Relaxed structures: Li2BiSbS4

In Li2BiSbS4, every S atom was replaced by O, Se or Te. Each began in the structure of Li2BiSbS4, and the atoms and the lattice relaxed within its symmetry.

Li2BiSbS4 (P2/m), relaxed in PBEsol:
{"group": "P2/m", "cell": {"a": 6.594, "b": 3.888, "c": 6.732, "beta": 109.88}, "sites": [["Bi", "1e", 0.5, 0.5, 0], ["Li", "1a", 0, 0, 0], ["Li", "1f", 0, 0.5, 0.5], ["S", "2m", 0.2353, 0, 0.7392], ["S", "2n", 0.2389, 0.5, 0.2522], ["Sb", "1g", 0.5, 0, 0.5]]}

Li2BiSbS4 (P2/m), relaxed in r2SCAN+D3(BJ):
{"group": "P2/m", "cell": {"a": 6.617, "b": 3.896, "c": 6.747, "beta": 109.86}, "sites": [["Bi", "1e", 0.5, 0.5, 0], ["Li", "1a", 0, 0, 0], ["Li", "1f", 0, 0.5, 0.5], ["S", "2m", 0.236, 0, 0.7398], ["S", "2n", 0.2392, 0.5, 0.2519], ["Sb", "1g", 0.5, 0, 0.5]]}

Li2BiSbO4 (P2/m), unstable to distortion according to a learned potential, relaxed in PBEsol:
{"group": "P2/m", "cell": {"a": 5.538, "b": 3.395, "c": 5.843, "beta": 110.25}, "sites": [["Bi", "1e", 0.5, 0.5, 0], ["Li", "1a", 0, 0, 0], ["Li", "1f", 0, 0.5, 0.5], ["O", "2m", 0.2407, 0, 0.7427], ["O", "2n", 0.2418, 0.5, 0.2552], ["Sb", "1g", 0.5, 0, 0.5]]}

Li2BiSbO4 (P2/m), unstable to distortion according to a learned potential, relaxed in r2SCAN+D3(BJ):
{"group": "P2/m", "cell": {"a": 5.488, "b": 3.401, "c": 5.836, "beta": 110.26}, "sites": [["Bi", "1e", 0.5, 0.5, 0], ["Li", "1a", 0, 0, 0], ["Li", "1f", 0, 0.5, 0.5], ["O", "2m", 0.2399, 0, 0.7436], ["O", "2n", 0.2405, 0.5, 0.2557], ["Sb", "1g", 0.5, 0, 0.5]]}

Li2BiSbSe4 (P2/m), relaxed in PBEsol:
{"group": "P2/m", "cell": {"a": 6.876, "b": 4.044, "c": 7.003, "beta": 109.82}, "sites": [["Bi", "1e", 0.5, 0.5, 0], ["Li", "1a", 0, 0, 0], ["Li", "1f", 0, 0.5, 0.5], ["Sb", "1g", 0.5, 0, 0.5], ["Se", "2m", 0.2333, 0, 0.7389], ["Se", "2n", 0.2368, 0.5, 0.2511]]}

Li2BiSbSe4 (P2/m), relaxed in r2SCAN+D3(BJ):
{"group": "P2/m", "cell": {"a": 6.915, "b": 4.051, "c": 7.016, "beta": 109.74}, "sites": [["Bi", "1e", 0.5, 0.5, 0], ["Li", "1a", 0, 0, 0], ["Li", "1f", 0, 0.5, 0.5], ["Sb", "1g", 0.5, 0, 0.5], ["Se", "2m", 0.2347, 0, 0.7398], ["Se", "2n", 0.2378, 0.5, 0.2511]]}

Li2BiSbTe4 (P2/m), relaxed in r2SCAN+D3(BJ):
{"group": "P2/m", "cell": {"a": 7.444, "b": 4.328, "c": 7.495, "beta": 109.57}, "sites": [["Bi", "1e", 0.5, 0.5, 0], ["Li", "1a", 0, 0, 0], ["Li", "1f", 0, 0.5, 0.5], ["Sb", "1g", 0.5, 0, 0.5], ["Te", "2m", 0.2371, 0, 0.7405], ["Te", "2n", 0.2402, 0.5, 0.2519]]}

Li2BiSbSe4 (P2/m), held on the lattice of Li2BiSbS4, relaxed in r2SCAN:
{"group": "P2/m", "cell": {"a": 6.694, "b": 3.923, "c": 6.794, "beta": 109.76}, "sites": [["Bi", "1e", 0.5, 0.5, 0], ["Li", "1a", 0, 0, 0], ["Li", "1f", 0, 0.5, 0.5], ["Sb", "1g", 0.5, 0, 0.5], ["Se", "2m", 0.224, 0, 0.736], ["Se", "2n", 0.2273, 0.5, 0.2476]]}

Li2BiSbSe4 (P2/m), held on the lattice of Li2BiSbS4, relaxed in PBEsol:
{"group": "P2/m", "cell": {"a": 6.594, "b": 3.887, "c": 6.732, "beta": 109.88}, "sites": [["Bi", "1e", 0.5, 0.5, 0], ["Li", "1a", 0, 0, 0], ["Li", "1f", 0, 0.5, 0.5], ["Sb", "1g", 0.5, 0, 0.5], ["Se", "2m", 0.2189, 0, 0.7341], ["Se", "2n", 0.2226, 0.5, 0.2463]]}

Li2BiSbSe4 (P2/m), held on the lattice of Li2BiSbS4, relaxed in r2SCAN+D3(BJ):
{"group": "P2/m", "cell": {"a": 6.617, "b": 3.896, "c": 6.748, "beta": 109.85}, "sites": [["Bi", "1e", 0.5, 0.5, 0], ["Li", "1a", 0, 0, 0], ["Li", "1f", 0, 0.5, 0.5], ["Sb", "1g", 0.5, 0, 0.5], ["Se", "2m", 0.2212, 0, 0.7352], ["Se", "2n", 0.2244, 0.5, 0.2467]]}
